Relaxed structures from a DFT study of Be on Zr's site in ZrO2 (P42/nmc)

They can include metastable forms and reference structures, such as a clean host or a free molecule. Learned potentials proposed many of the starting structures, and made any amorphous part.

A periodic cell (BeO96Zr47, charge +2), relaxed in r2SCAN:
144
Lattice="0 -7.2017 10.4544 7.2017 -10.8025 0 7.2017 10.8025 0" pbc="T T T"
O 8.092 -2.676 0.234
O 11.718 -2.675 0.238
O 8.104 0.922 0.244
O 11.698 0.923 0.239
O 4.485 -6.271 0.269
O 8.127 -6.282 0.254
O 4.492 -2.683 0.257
O 0.87 0.947 0.315
O 4.527 0.944 0.288
O 4.473 4.51 0.259
O 8.109 4.529 0.265
O 8.101 8.122 0.258
Zr 4.493 -4.462 1.299
Zr 8.046 -4.479 1.286
Zr 11.744 -4.483 1.28
Zr 0.885 -0.867 1.33
Zr 4.491 -0.858 1.322
Zr 8.079 -0.881 1.265
Zr 11.7 -0.878 1.272
Zr 8.072 2.719 1.29
Zr 11.715 2.721 1.291
Zr 8.098 6.338 1.301
Zr 8.178 -8.048 1.356
Zr 4.41 2.737 1.364
O 9.898 -4.503 2.336
O 6.273 -4.426 2.34
O 2.696 -1.059 2.308
O 9.887 -0.843 2.318
O 9.893 2.702 2.324
O 6.318 6.387 2.338
O 6.366 -8.159 2.364
O 9.894 -7.819 2.434
O 2.697 -4.583 2.354
O 6.297 -0.888 2.358
O 13.485 -0.885 2.361
O 6.228 2.669 2.365
O 11.712 0.925 2.85
O 4.54 -6.373 2.895
O 8.038 -6.186 2.859
O 0.9 -2.733 2.886
O 4.495 -2.737 2.893
O 8.094 -2.668 2.858
O 11.693 -2.664 2.864
O 4.313 0.786 2.906
O 8.058 0.937 2.859
O 8.056 4.445 2.888
O 4.558 4.614 2.859
O 8.292 -10.057 2.966
Be 2.609 0.135 3.51
Zr 6.366 -9.907 3.789
Zr 9.901 -6.064 3.8
Zr 9.892 -2.58 3.847
Zr 6.177 0.897 3.774
Zr 6.308 -6.365 3.945
Zr 2.692 -6.337 3.87
Zr 2.694 -2.778 3.915
Zr 6.279 -2.702 3.928
Zr 13.515 -2.717 3.928
Zr 9.879 0.915 3.873
Zr 6.287 4.428 3.943
O 2.655 -0.98 4.84
O 9.913 -9.358 4.887
O 6.421 -4.561 4.939
O 13.384 -4.579 4.942
O 6.62 -11.574 4.953
O 6.531 -8.183 5.02
O 2.719 -4.605 4.992
O 9.922 -4.295 4.96
O 9.923 -0.874 4.963
O 6.012 -0.765 4.957
O 6.126 2.618 5.031
O 9.922 2.694 4.963
O 4.563 -9.905 5.455
O 4.618 -6.368 5.508
O 11.43 -6.361 5.45
O 8.396 -6.342 5.457
O 0.869 -2.81 5.493
O 4.532 -2.783 5.5
O 7.953 -2.592 5.482
O 11.892 -2.596 5.494
O 8.111 0.899 5.466
O 8.027 4.439 5.5
O 3.934 1.104 5.623
O 8.771 -9.677 5.69
Zr 8.152 -11.811 6.491
Zr 4.473 -8.161 6.529
Zr 8.112 -4.43 6.497
Zr 11.708 -4.441 6.496
Zr 4.485 -0.997 6.517
Zr 8.137 2.645 6.53
Zr 0.92 -4.576 6.565
Zr 4.499 -4.574 6.554
Zr 11.717 -0.851 6.568
Zr 8.117 -0.847 6.569
Zr 11.809 -7.951 6.709
Zr 8.009 -7.938 6.71
O 9.915 -7.962 7.532
O 9.908 -4.528 7.55
O 6.329 -11.671 7.561
O 9.913 -11.655 7.56
O 2.705 -8.087 7.579
O 6.214 -8.024 7.647
O 6.307 -4.455 7.558
O 13.516 -4.453 7.56
O 2.709 -4.427 7.601
O 6.297 -0.875 7.559
O 9.916 -0.878 7.579
O 6.4 2.772 7.655
O 8.122 -13.422 8.086
O 4.499 -9.892 8.099
O 8.071 -9.797 8.071
O 8.054 -6.269 8.102
O 11.766 -6.26 8.097
O 0.937 -6.213 8.144
O 4.472 -6.209 8.136
O 8.129 -2.701 8.086
O 11.695 -2.703 8.091
O 4.505 -2.62 8.093
O 8.112 0.904 8.103
O 4.544 0.994 8.073
Zr 6.31 -13.486 9.119
Zr 9.906 -9.88 9.099
Zr 9.912 -6.267 9.122
Zr 6.322 -2.689 9.125
Zr 2.706 -9.876 9.178
Zr 6.305 -9.886 9.16
Zr 2.708 -6.262 9.185
Zr 6.258 -6.26 9.199
Zr 13.554 -6.254 9.206
Zr 2.715 -2.665 9.169
Zr 9.914 -2.681 9.168
Zr 6.311 0.923 9.172
O 9.902 -8.084 10.144
O 6.279 -15.252 10.197
O 6.313 -11.691 10.187
O 9.912 -11.652 10.161
O 2.703 -8.058 10.191
O 6.3 -8.076 10.215
O 13.509 -8.073 10.22
O 6.328 -4.456 10.194
O 9.906 -4.48 10.181
O 6.292 -0.892 10.186
O 9.899 -0.873 10.189
O 2.695 -4.487 10.252

A periodic cell (BeO96Zr47, charge +4, atomic moments summing to 1.7 μB), relaxed in r2SCAN:
144
Lattice="0 -7.2017 10.4544 7.2017 -10.8025 0 7.2017 10.8025 0" pbc="T T T"
O 4.536 -6.329 0.239
O 8.117 -6.186 0.157
O 4.452 -2.763 0.183
O 11.789 -2.654 0.228
O 8.036 -2.601 0.195
O 8.018 0.906 0.235
O 11.793 0.913 0.219
O 8.086 4.435 0.24
O 4.447 4.616 0.158
O 8.126 8.022 0.194
O 4.367 0.939 0.441
O 0.982 0.932 0.453
Zr 8.104 -7.941 1.187
Zr 8.041 -4.401 1.225
Zr 0.901 -1.006 1.201
Zr 4.425 -0.987 1.207
Zr 4.435 2.864 1.188
Zr 4.476 -4.536 1.256
Zr 11.742 -4.418 1.255
Zr 11.706 -0.877 1.275
Zr 7.951 -0.842 1.341
Zr 8.001 2.664 1.339
Zr 11.702 2.689 1.296
Zr 8.101 6.231 1.251
O 9.862 -7.904 2.248
O 6.245 -4.43 2.311
O 9.882 -4.44 2.303
O 9.861 -0.913 2.254
O 9.869 2.734 2.302
O 6.336 6.404 2.323
O 6.405 -8.278 2.389
O 2.687 -4.609 2.351
O 13.596 -0.684 2.36
O 2.677 -0.571 2.353
O 6.088 -0.569 2.383
O 6.104 2.476 2.413
O 8.041 -6.208 2.772
O 0.972 -2.61 2.819
O 4.439 -2.642 2.796
O 8.008 -2.593 2.821
O 11.741 -2.591 2.843
O 8.125 0.908 2.845
O 11.621 0.908 2.808
O 4.534 4.587 2.769
O 4.549 -6.416 2.871
O 8.007 4.402 2.86
Zr 9.883 -6.112 3.751
Zr 9.876 -2.625 3.837
Be 2.444 -0.007 3.768
Zr 6.115 -9.922 3.934
Zr 2.674 -6.367 3.888
Zr 6.312 -6.397 3.902
Zr 2.716 -2.833 3.94
Zr 6.25 -2.816 3.928
Zr 13.541 -2.715 3.902
Zr 9.873 0.892 3.881
O 3.433 1.593 3.855
Zr 6.244 4.486 3.923
O 8.299 -9.976 4.028
Zr 6.421 0.876 4.062
O 10.283 -8.323 4.705
O 6.42 -4.616 4.935
O 13.46 -4.54 4.936
O 9.956 -4.423 4.882
O 2.77 -0.979 4.915
O 6.394 -1.012 4.935
O 9.895 -0.886 4.926
O 6.394 -11.703 4.981
O 6.38 -8.124 5.041
O 2.754 -4.573 4.952
O 9.908 2.651 4.96
O 6.342 2.762 5.021
O 4.55 -9.92 5.422
O 8.374 -6.409 5.397
O 11.588 -6.36 5.416
O 0.912 -2.787 5.431
O 4.571 -2.799 5.432
O 8.143 -2.754 5.448
O 8.05 0.889 5.448
O 8.276 -9.872 5.48
O 4.523 -6.354 5.505
O 11.76 -2.69 5.45
O 4.826 0.838 5.544
O 8.169 4.489 5.498
Zr 8.108 -11.839 6.522
Zr 4.469 -8.13 6.541
Zr 8.138 -4.531 6.47
Zr 11.716 -4.513 6.464
Zr 4.526 -0.965 6.46
Zr 8.094 -0.965 6.51
Zr 11.717 -0.94 6.526
Zr 8.139 2.7 6.545
Zr 11.847 -8.136 6.579
Zr 7.995 -8.021 6.643
Zr 0.917 -4.556 6.559
Zr 4.496 -4.568 6.571
O 9.928 -8.119 7.379
O 9.929 -11.714 7.521
O 9.921 -4.569 7.527
O 9.914 -0.922 7.538
O 6.311 -11.724 7.568
O 2.713 -8.103 7.588
O 6.347 -4.56 7.553
O 2.7 -4.484 7.557
O 13.503 -4.51 7.553
O 6.309 -0.927 7.563
O 6.378 2.698 7.632
O 6.234 -8.062 7.655
O 8.104 -13.47 8.025
O 4.504 -9.93 8.038
O 8.076 -9.868 7.985
O 4.524 -2.727 8.034
O 8.119 0.864 8.044
O 8.098 -6.371 8.078
O 11.755 -6.35 8.061
O 8.122 -2.735 8.052
O 11.694 -2.722 8.061
O 4.524 0.935 8.084
O 0.923 -6.281 8.169
O 4.479 -6.253 8.189
Zr 6.296 -13.483 9.093
Zr 2.701 -9.974 9.085
Zr 6.29 -9.894 9.116
Zr 9.9 -9.843 9.05
Zr 9.955 -6.29 9.079
Zr 9.908 -2.754 9.118
Zr 6.315 -2.688 9.081
Zr 2.722 -2.599 9.085
Zr 6.33 0.884 9.119
Zr 2.698 -6.28 9.231
Zr 6.303 -6.276 9.171
Zr 13.51 -6.286 9.169
O 9.88 -11.589 10.136
O 9.979 -8.072 10.087
O 2.679 -4.414 10.129
O 6.38 -15.266 10.177
O 6.293 -11.684 10.161
O 2.68 -8.161 10.188
O 6.176 -8.096 10.229
O 13.618 -8.108 10.196
O 6.211 -4.465 10.203
O 9.941 -4.545 10.165
O 9.893 -0.969 10.161
O 6.323 -0.924 10.171

A periodic cell (BeO96Zr47, charge -1, atomic moments summing to 0.8 μB), relaxed in r2SCAN:
144
Lattice="0 -7.2017 10.4544 7.2017 -10.8025 0 7.2017 10.8025 0" pbc="T T T"
O 4.517 -2.806 0.219
O 4.513 -6.354 0.272
O 8.105 -6.332 0.267
O 8.091 -2.704 0.311
O 11.687 -2.699 0.291
O 0.939 0.862 0.286
O 8.046 0.888 0.281
O 11.701 0.88 0.257
O 4.497 4.518 0.253
O 8.079 4.469 0.273
O 8.126 8.089 0.258
O 4.495 0.867 0.417
Zr 4.5 -1.042 1.224
Zr 8.154 -8.14 1.303
Zr 4.505 -4.578 1.315
Zr 8.113 -4.539 1.301
Zr 11.712 -4.512 1.31
Zr 0.98 -0.928 1.319
Zr 8.068 -0.885 1.349
Zr 11.738 -0.897 1.333
Zr 11.729 2.642 1.33
Zr 4.484 2.718 1.317
Zr 8.089 2.668 1.337
Zr 8.119 6.28 1.286
O 9.897 -7.693 2.182
O 2.708 -4.616 2.296
O 6.301 -4.496 2.331
O 9.909 -4.42 2.324
O 2.767 -1.086 2.263
O 9.912 -0.87 2.297
O 13.591 -0.814 2.337
O 9.916 2.659 2.306
O 6.327 6.354 2.325
O 6.372 -8.161 2.353
O 6.188 -0.708 2.353
O 6.266 2.608 2.361
O 4.529 -6.346 2.887
O 8.079 -6.21 2.928
O 0.933 -2.698 2.895
O 4.532 -2.74 2.866
O 8.062 -2.613 2.894
O 11.738 -2.626 2.892
O 8.116 0.895 2.902
O 11.76 0.905 2.89
O 8.089 4.46 2.876
O 4.565 4.584 2.886
O 8.381 -9.861 2.997
O 4.169 1.142 3.161
Zr 6.497 -9.888 3.888
Zr 9.934 -6.434 3.913
Zr 6.305 -6.315 3.908
Zr 2.697 -6.224 3.939
Zr 6.297 -2.747 3.93
Zr 9.9 -2.734 3.921
Zr 13.532 -2.678 3.901
Be 2.649 0.877 3.947
Zr 9.946 0.909 3.895
Zr 6.324 4.542 3.917
Zr 2.731 -2.473 3.956
Zr 6.27 0.913 3.961
O 10.127 -8.411 4.747
O 6.266 -11.706 4.928
O 9.926 -4.534 4.919
O 2.715 -4.415 4.906
O 6.422 -0.968 4.91
O 9.881 -0.907 4.922
O 2.742 -0.609 4.878
O 9.893 2.717 4.921
O 6.389 2.786 4.944
O 6.245 -8.059 4.968
O 6.329 -4.538 4.977
O 13.528 -4.469 4.96
O 4.435 -9.899 5.507
O 8.251 -6.406 5.5
O 4.432 -6.27 5.524
O 11.662 -6.331 5.481
O 8.156 -2.761 5.507
O 11.674 -2.712 5.494
O 0.974 -2.617 5.489
O 4.48 -2.649 5.48
O 8.075 0.91 5.494
O 8.172 4.558 5.5
O 7.856 -9.864 5.591
O 4.949 0.879 5.663
Zr 8.088 -11.639 6.532
Zr 4.453 -8.11 6.5
Zr 11.701 -8.136 6.502
Zr 4.478 -4.47 6.538
Zr 8.108 -4.548 6.519
Zr 11.678 -4.511 6.508
Zr 0.904 -4.44 6.515
Zr 4.485 -0.863 6.541
Zr 8.079 -0.912 6.486
Zr 11.684 -0.895 6.502
Zr 8.079 2.722 6.491
Zr 7.995 -8.123 6.607
O 2.675 -8.104 7.545
O 9.88 -8.119 7.475
O 2.687 -4.497 7.542
O 13.491 -4.507 7.542
O 9.886 -0.921 7.542
O 6.283 -11.711 7.561
O 9.885 -11.721 7.554
O 6.232 -8.101 7.606
O 9.894 -4.553 7.555
O 6.296 -4.523 7.553
O 6.297 -0.95 7.563
O 6.304 2.703 7.573
O 8.085 -13.533 8.108
O 4.481 -9.929 8.093
O 8.088 -9.901 8.15
O 0.885 -6.297 8.11
O 8.064 -6.336 8.131
O 11.695 -6.327 8.1
O 8.099 -2.754 8.106
O 4.486 -2.729 8.103
O 11.682 -2.735 8.111
O 4.469 0.888 8.15
O 8.081 0.872 8.093
O 4.479 -6.278 8.169
Zr 6.284 -13.557 9.138
Zr 2.67 -9.96 9.099
Zr 6.267 -9.961 9.148
Zr 2.669 -6.335 9.131
Zr 9.898 -6.313 9.125
Zr 13.487 -6.341 9.131
Zr 2.685 -2.724 9.141
Zr 6.296 -2.712 9.133
Zr 9.883 -2.74 9.138
Zr 6.29 0.894 9.138
Zr 9.883 -9.91 9.187
Zr 6.276 -6.315 9.19
O 2.748 -8.147 10.135
O 9.876 -8.099 10.147
O 2.72 -4.538 10.138
O 6.316 -15.349 10.177
O 6.328 -11.753 10.17
O 9.876 -11.721 10.173
O 6.269 -8.151 10.19
O 13.499 -8.123 10.184
O 6.257 -4.508 10.186
O 9.884 -4.536 10.167
O 6.304 -0.904 10.168
O 9.88 -0.942 10.154

A periodic cell (BeO96Zr47, charge +1, atomic moments summing to 0.9 μB), relaxed in r2SCAN:
144
Lattice="0 -7.2017 10.4544 7.2017 -10.8025 0 7.2017 10.8025 0" pbc="T T T"
O 8.072 -2.681 0.242
O 11.679 0.903 0.238
O 4.472 -6.285 0.277
O 8.096 -6.311 0.263
O 4.477 -2.707 0.254
O 11.69 -2.692 0.282
O 0.862 0.925 0.291
O 4.502 0.921 0.298
O 8.07 0.911 0.281
O 4.439 4.507 0.266
O 8.087 4.499 0.278
O 8.072 8.101 0.274
Zr 4.47 -4.482 1.309
Zr 8.03 -4.503 1.274
Zr 11.721 -4.491 1.301
Zr 0.858 -0.875 1.337
Zr 4.441 -0.887 1.32
Zr 8.012 -0.878 1.304
Zr 11.655 -0.895 1.285
Zr 4.388 2.727 1.343
Zr 8.018 2.687 1.328
Zr 11.669 2.705 1.296
Zr 8.079 6.316 1.307
Zr 8.14 -8.087 1.356
O 6.258 -4.496 2.335
O 9.865 -4.525 2.337
O 2.66 -1.129 2.282
O 9.846 -0.867 2.314
O 9.851 2.68 2.32
O 6.326 -8.173 2.362
O 9.874 -7.839 2.405
O 2.675 -4.587 2.351
O 13.449 -0.899 2.366
O 6.227 -0.849 2.361
O 6.171 2.611 2.38
O 6.294 6.364 2.355
O 11.669 0.911 2.847
O 4.538 4.598 2.848
O 8.244 -10.062 2.917
O 4.506 -6.389 2.901
O 8.026 -6.227 2.884
O 0.868 -2.756 2.91
O 4.497 -2.758 2.889
O 8.06 -2.678 2.855
O 11.668 -2.683 2.895
O 4.199 0.757 2.942
O 8.011 0.92 2.915
O 8.038 4.439 2.882
Be 2.633 0.267 3.583
Zr 6.299 -9.914 3.788
Zr 9.893 -6.112 3.807
Zr 6.274 -6.35 3.939
Zr 2.667 -6.308 3.898
Zr 2.686 -2.709 3.914
Zr 6.269 -2.723 3.933
Zr 13.484 -2.712 3.937
Zr 9.854 -2.611 3.874
Zr 6.037 0.882 3.881
Zr 9.81 0.913 3.879
Zr 6.275 4.457 3.922
O 9.546 -9.18 4.774
O 2.654 -0.893 4.826
O 6.614 -11.59 4.946
O 10.011 -4.358 4.943
O 6.3 -0.899 4.949
O 9.946 -0.885 4.949
O 9.946 2.699 4.949
O 6.521 -8.176 5.011
O 2.779 -4.554 4.976
O 13.387 -4.59 4.972
O 6.371 -4.543 4.955
O 6.317 2.715 5.003
O 11.433 -6.453 5.434
O 4.592 -9.912 5.46
O 4.612 -6.355 5.525
O 8.352 -6.307 5.48
O 0.896 -2.801 5.496
O 4.524 -2.71 5.503
O 8.097 -2.676 5.48
O 11.899 -2.622 5.529
O 8.191 0.903 5.524
O 8.133 4.49 5.487
O 8.639 -9.66 5.642
O 4.649 0.938 5.576
Zr 8.128 -11.827 6.514
Zr 4.452 -8.157 6.513
Zr 8.102 -4.45 6.525
Zr 11.695 -4.506 6.496
Zr 4.518 -0.888 6.493
Zr 8.085 -0.875 6.54
Zr 8.116 2.677 6.522
Zr 11.811 -8.118 6.624
Zr 0.908 -4.566 6.566
Zr 4.484 -4.521 6.552
Zr 11.686 -0.865 6.561
Zr 7.982 -7.911 6.719
O 9.924 -11.656 7.525
O 9.914 -8.036 7.468
O 9.892 -4.546 7.549
O 6.305 -11.701 7.559
O 2.701 -8.092 7.575
O 2.677 -4.45 7.598
O 6.312 -4.497 7.567
O 13.517 -4.459 7.574
O 6.291 -0.892 7.579
O 9.896 -0.904 7.574
O 6.364 2.715 7.637
O 6.191 -8.022 7.652
O 8.113 -13.415 8.092
O 4.481 -9.914 8.099
O 8.047 -9.826 8.051
O 0.902 -6.264 8.123
O 8.061 -6.309 8.142
O 11.756 -6.268 8.078
O 4.454 -6.196 8.145
O 4.498 -2.707 8.114
O 8.102 -2.715 8.098
O 11.675 -2.733 8.109
O 8.095 0.888 8.122
O 4.5 0.962 8.152
Zr 6.286 -13.509 9.124
Zr 9.863 -9.891 9.11
Zr 9.941 -6.28 9.117
Zr 6.3 -2.701 9.139
Zr 2.68 -9.898 9.165
Zr 6.281 -9.899 9.16
Zr 2.683 -6.287 9.169
Zr 6.23 -6.272 9.207
Zr 13.519 -6.276 9.195
Zr 2.715 -2.69 9.164
Zr 9.891 -2.695 9.168
Zr 6.304 0.908 9.188
O 9.898 -8.092 10.127
O 6.259 -15.28 10.199
O 6.302 -11.703 10.176
O 9.87 -11.672 10.154
O 2.685 -8.08 10.177
O 6.276 -8.095 10.214
O 13.486 -8.089 10.218
O 2.676 -4.505 10.234
O 6.288 -4.469 10.208
O 9.905 -4.503 10.174
O 6.264 -0.911 10.202
O 9.873 -0.892 10.19

A periodic cell (BeO96Zr47, charge +3, atomic moments summing to 0.9 μB), relaxed in r2SCAN:
144
Lattice="0 -7.2017 10.4544 7.2017 -10.8025 0 7.2017 10.8025 0" pbc="T T T"
O 4.541 -6.326 0.237
O 8.103 -6.177 0.155
O 4.449 -2.753 0.183
O 8.038 -2.599 0.203
O 11.778 -2.65 0.224
O 8.026 0.912 0.225
O 11.785 0.914 0.225
O 8.081 4.449 0.231
O 4.448 4.609 0.163
O 8.134 8.033 0.193
O 4.356 0.947 0.439
O 0.995 0.936 0.471
Zr 8.116 -7.932 1.187
Zr 4.486 -4.529 1.247
Zr 8.065 -4.397 1.239
Zr 0.917 -0.993 1.207
Zr 4.419 -0.976 1.205
Zr 4.444 2.857 1.207
Zr 8.114 6.243 1.248
Zr 11.732 -4.421 1.253
Zr 11.708 -0.876 1.277
Zr 7.963 -0.836 1.335
Zr 8.018 2.676 1.323
Zr 11.71 2.69 1.298
O 9.867 -7.867 2.212
O 9.867 -0.907 2.244
O 2.702 -4.603 2.325
O 6.253 -4.436 2.311
O 9.895 -4.44 2.294
O 9.874 2.734 2.297
O 6.338 6.403 2.307
O 6.406 -8.273 2.378
O 13.599 -0.692 2.35
O 2.685 -0.585 2.376
O 6.088 -0.546 2.357
O 6.155 2.502 2.368
O 8.05 -6.21 2.781
O 0.974 -2.618 2.81
O 4.458 -2.631 2.795
O 8.012 -2.592 2.818
O 11.746 -2.592 2.838
O 8.128 0.906 2.845
O 11.635 0.91 2.814
O 4.556 4.585 2.777
O 4.556 -6.412 2.865
O 8.029 4.43 2.858
Zr 9.913 -6.235 3.777
Zr 9.886 -2.659 3.849
Be 2.549 0.137 3.793
O 3.603 1.504 3.82
Zr 6.325 -6.386 3.883
Zr 2.692 -6.344 3.889
Zr 2.724 -2.76 3.932
Zr 6.258 -2.815 3.927
Zr 13.546 -2.699 3.877
Zr 9.876 0.893 3.875
Zr 6.265 4.522 3.916
Zr 6.133 -9.92 3.951
O 8.298 -9.948 4.025
Zr 6.394 0.898 4.032
O 10.346 -8.309 4.658
O 6.419 -4.617 4.934
O 2.747 -4.532 4.924
O 9.928 -4.466 4.864
O 13.504 -4.498 4.929
O 6.415 -1.003 4.901
O 2.796 -0.933 4.927
O 9.884 -0.882 4.916
O 9.907 2.656 4.948
O 6.351 -11.727 4.97
O 6.348 -8.101 5.024
O 6.342 2.779 4.979
O 4.552 -9.916 5.435
O 8.368 -6.425 5.403
O 11.649 -6.295 5.442
O 0.938 -2.752 5.429
O 4.582 -2.785 5.434
O 8.15 -2.756 5.445
O 11.707 -2.695 5.44
O 8.04 0.906 5.439
O 8.174 -9.9 5.49
O 4.483 -6.336 5.504
O 8.174 4.504 5.497
O 4.869 0.832 5.573
Zr 8.102 -11.826 6.524
Zr 4.461 -8.12 6.534
Zr 11.8 -8.115 6.51
Zr 0.912 -4.532 6.545
Zr 8.144 -4.542 6.457
Zr 11.713 -4.5 6.467
Zr 4.51 -0.961 6.475
Zr 8.086 -0.951 6.485
Zr 11.708 -0.938 6.518
Zr 8.116 2.707 6.537
Zr 8.006 -8.044 6.615
Zr 4.496 -4.554 6.558
O 9.918 -8.115 7.386
O 9.916 -11.719 7.531
O 6.342 -4.56 7.539
O 9.919 -4.553 7.521
O 2.7 -4.487 7.54
O 13.498 -4.499 7.547
O 6.312 -0.935 7.544
O 9.901 -0.904 7.526
O 6.307 -11.714 7.559
O 2.699 -8.104 7.576
O 6.243 -8.065 7.63
O 6.345 2.705 7.595
O 8.099 -13.475 8.028
O 4.5 -9.919 8.044
O 8.08 -9.87 7.996
O 4.519 -2.722 8.038
O 8.117 -2.732 8.043
O 8.105 0.877 8.041
O 8.101 -6.363 8.067
O 11.739 -6.339 8.068
O 11.693 -2.696 8.064
O 4.507 0.918 8.082
O 0.909 -6.278 8.171
O 4.479 -6.264 8.183
Zr 6.295 -13.478 9.099
Zr 2.689 -9.964 9.078
Zr 6.286 -9.885 9.113
Zr 9.9 -9.839 9.06
Zr 9.947 -6.284 9.082
Zr 6.317 -2.687 9.078
Zr 9.899 -2.745 9.105
Zr 2.717 -2.6 9.084
Zr 6.314 0.896 9.103
Zr 2.691 -6.277 9.217
Zr 6.31 -6.27 9.155
Zr 13.492 -6.288 9.156
O 9.883 -11.593 10.136
O 9.966 -8.066 10.088
O 2.668 -4.414 10.107
O 9.893 -0.962 10.146
O 6.317 -0.913 10.149
O 6.371 -15.269 10.167
O 6.286 -11.674 10.156
O 2.68 -8.15 10.181
O 6.18 -8.089 10.213
O 13.619 -8.103 10.181
O 6.213 -4.465 10.178
O 9.938 -4.534 10.15

A periodic cell (BeO40Zr19, charge -2), relaxed in r2SCAN:
60
Lattice="3.6008 7.2017 -5.2272 3.6008 7.2017 5.2272 7.2017 -3.6008 -5.2272" pbc="T T T"
O 9.935 2.794 -8.115
O 8.115 4.458 -7.589
Zr 6.383 4.492 -6.554
Zr 10.088 4.509 -6.557
O 6.317 2.745 -5.524
O 9.894 2.653 -5.525
O 6.289 6.283 -5.546
O 9.882 6.364 -5.55
O 13.459 9.892 -5.483
O 11.798 8.067 -4.956
O 8.08 0.893 -4.948
O 4.356 4.459 -4.927
O 8.128 4.504 -4.947
O 8.05 8.121 -4.909
Zr 8.124 -0.899 -3.927
Zr 4.507 2.679 -3.92
Zr 8.104 2.698 -3.921
Zr 4.512 6.269 -3.906
Zr 8.085 6.295 -3.924
Zr 11.675 6.288 -3.938
Zr 8.094 9.93 -3.906
Zr 11.705 9.898 -3.924
O 6.296 5.966 -3.021
O 6.309 10.233 -3.021
O 6.345 -1.042 -2.914
O 2.681 2.647 -2.936
O 6.298 2.725 -2.897
O 9.911 2.675 -2.897
O 9.866 6.446 -2.915
O 9.872 9.808 -2.887
O 11.695 8.149 -2.362
O 4.521 0.884 -2.3
O 8.061 0.918 -2.319
O 4.438 4.477 -2.293
O 8.15 4.489 -2.32
O 8.169 11.725 -2.293
O 4.768 8.094 -2.215
O 7.84 8.104 -2.212
Zr 2.704 0.899 -1.31
Zr 6.313 0.976 -1.293
Zr 9.897 4.421 -1.292
Zr 2.624 4.507 -1.326
Zr 6.295 4.682 -1.287
Be 6.303 8.1 -1.31
Zr 9.72 8.091 -1.329
Zr 6.313 11.518 -1.286
O 6.306 6.563 -0.407
O 6.298 9.635 -0.407
O 2.718 2.715 -0.318
O 6.351 2.707 -0.256
O 9.93 6.234 -0.323
O 0.954 0.876 0.317
O 4.648 4.538 0.299
O 8.009 4.531 0.271
O 4.17 8.106 0.402
O 8.434 8.094 0.403
Zr 4.5 6.318 1.307
Zr 8.135 6.308 1.29
O 6.326 6.353 2.29
O 4.486 8.117 2.928

A periodic cell (BeO40Zr19, charge -2), relaxed in r2SCAN:
60
Lattice="3.6008 7.2017 -5.2272 3.6008 7.2017 5.2272 7.2017 -3.6008 -5.2272" pbc="T T T"
O 9.956 2.741 -8.117
O 8.16 4.462 -7.592
Zr 6.424 4.485 -6.55
Zr 10.112 4.495 -6.572
O 9.935 2.634 -5.523
O 6.361 2.74 -5.519
O 6.338 6.276 -5.541
O 9.917 6.345 -5.538
O 13.495 9.882 -5.488
O 11.853 8.035 -4.951
O 8.093 0.872 -4.945
O 4.398 4.465 -4.914
O 8.163 4.489 -4.943
O 8.088 8.106 -4.889
Zr 8.155 -0.939 -3.908
Zr 4.543 2.681 -3.912
Zr 8.137 2.675 -3.92
Zr 4.545 6.291 -3.893
Zr 8.118 6.27 -3.92
Zr 11.697 6.261 -3.929
Zr 8.137 9.913 -3.892
Zr 11.737 9.872 -3.935
O 6.329 5.972 -3.008
O 6.344 10.224 -3.019
O 6.365 -0.99 -2.899
O 2.71 2.651 -2.937
O 6.342 2.726 -2.892
O 9.953 2.673 -2.899
O 9.902 6.423 -2.904
O 9.923 9.807 -2.883
O 11.726 8.126 -2.353
O 4.548 0.9 -2.29
O 8.11 0.924 -2.308
O 4.485 4.454 -2.277
O 8.189 4.488 -2.321
O 4.711 8.085 -2.313
O 8.208 11.71 -2.282
O 7.91 8.123 -2.193
Zr 2.74 0.894 -1.306
Zr 6.35 0.944 -1.302
Zr 9.939 4.409 -1.298
Zr 2.666 4.491 -1.333
Zr 6.341 4.662 -1.287
Zr 9.809 8.078 -1.3
Zr 6.363 11.502 -1.278
Be 6.549 8.094 -1.201
O 6.413 6.571 -0.404
O 6.398 9.607 -0.403
O 2.762 2.708 -0.312
O 6.397 2.678 -0.257
O 9.964 6.212 -0.311
O 0.988 0.866 0.276
O 4.717 4.533 0.311
O 8.041 4.51 0.273
O 4.236 8.09 0.373
O 8.49 8.088 0.418
Zr 4.531 6.313 1.306
Zr 8.16 6.295 1.285
O 6.358 6.345 2.296
O 4.525 8.112 2.907

A periodic cell (BeO40Zr19, charge +4, atomic moments summing to 1.8 μB), relaxed in r2SCAN:
60
Lattice="3.6008 7.2017 -5.2272 3.6008 7.2017 5.2272 7.2017 -3.6008 -5.2272" pbc="T T T"
O 9.885 2.777 -8.118
O 10.129 6.056 -7.97
O 8.07 4.491 -7.65
Zr 6.24 4.491 -6.66
Zr 9.814 4.5 -6.391
O 9.883 2.629 -5.452
O 6.321 2.771 -5.483
O 6.295 6.21 -5.463
O 13.52 10.029 -5.465
O 9.804 6.383 -5.386
O 8.05 0.926 -5.085
O 8.185 4.494 -5.081
O 11.78 8.119 -5.071
O 7.853 8.154 -4.635
Zr 4.457 2.721 -4.072
Zr 4.376 6.24 -4.128
Zr 8.179 -0.801 -4.01
Zr 8.05 2.709 -3.991
Zr 8.19 6.282 -4.017
Zr 11.772 6.312 -3.936
Zr 11.658 9.93 -3.938
O 2.769 2.607 -2.877
O 9.856 9.859 -2.89
O 6.242 2.635 -2.841
O 9.805 2.764 -2.816
O 9.866 6.402 -2.798
O 6.327 9.863 -2.837
O 4.534 4.553 -2.602
O 8.116 0.901 -2.506
O 7.994 4.558 -2.548
O 6.339 6.404 -2.533
O 11.766 8.124 -2.466
O 8.038 11.741 -2.52
O 4.592 7.702 -2.291
O 4.56 0.612 -2.17
O 8.028 8.277 -1.751
O 5.765 7.372 -1.703
Zr 2.755 4.589 -1.459
Be 6.691 9.013 -1.548
Zr 6.415 0.837 -1.368
Zr 6.267 4.247 -1.418
Zr 9.775 4.591 -1.41
Zr 10.016 8.082 -1.257
Zr 6.26 11.755 -1.33
Zr 2.73 0.937 -1.208
O 2.818 2.877 -0.275
O 6.305 9.849 -0.3
O 6.218 2.576 -0.247
O 9.993 6.22 -0.167
O 7.997 11.682 0.049
O 7.873 4.595 0.108
O 4.803 4.736 0.067
O 4.274 8.136 0.325
O 1.155 0.924 0.419
O 8.264 8.014 0.383
Zr 4.517 2.914 1.19
Zr 8.264 6.226 1.446
Zr 4.39 6.4 1.382
O 6.298 6.297 2.137
O 4.483 8.106 2.989
